Trigonal Be2MnCd3SSe5 from first principles

This crystal was modelled from Mg2Zn4SSe5 (P3m1; itself made from ZnSe by substitution) by replacing 75% of the Zn by Cd in an ordered pattern, then replacing Mg by Be, then replacing Zn by Mn.

Method
The geometry is from PBE (our DFT code, 420 eV cutoff) under symmetry constraints. Single-point runs followed with PBEsol+U (VASP; U = 3.9 eV on Mn d, U = 7.5 eV on Zn d).

Computing times, on virtual CPUs of a shared Intel Xeon (Granite Rapids) server
Method | k-points | One run
PBE (our DFT code) | 7×7×1 | 2.5 min on 2 CPUs
PBEsol+U (VASP) | 7×7×1 | not given
One run is the wall time to compute the 12-atom cell from scratch, at fixed geometry with those k-points, plus any analysis of its bands, orbitals and charges, which differs between methods.

The formation energy's elemental references include antiferromagnetic fcc Mn and the S8 molecule. Bulk Be2MnCd3SSe5 was computed with parallel spins. At its relaxed geometry under PBE, the lower of two antiparallel starts ends about 130 meV per magnetic atom lower, so the moment, gap and stability given are not the ground state's.

Properties
Property | Method and value
Band gap (eV) | PBE gives 0.60, PBEsol+U gives 0.77
Formation energy (eV/atom) | PBE gives −0.559
Spin moment per atom (μB) | PBE gives 0.42, PBEsol+U gives 0.42
Volume per atom (Å³) | PBE gives 24.08

In PBE the valence edge is mainly S p, Mn d and Se p.

Stability
At 0 K, the machine-learned potential PET-OMat-S finds no imaginary vibration in a supercell of 48 atoms.

Structure
The crystal is trigonal (P3m1). Its primitive cell in POSCAR format:
Be2MnCd3SSe5
1.0
-2.0214 3.5012 0
-2.0214 -3.5012 0
0 0 20.4108
Be S Cd Mn Se
2 1 3 1 5
Direct
0.3333 0.6667 0.6844
0.6667 0.3333 0.8262
0.3333 0.6667 0.1164
0.3333 0.6667 0.9924
0.3333 0.6667 0.3349
0.6667 0.3333 0.5219
0.6667 0.3333 0.1531
0.6667 0.3333 0.2761
0.3333 0.6667 0.4639
0.6667 0.3333 0.6518
0.3333 0.6667 0.7939
0.6667 0.3333 0.9349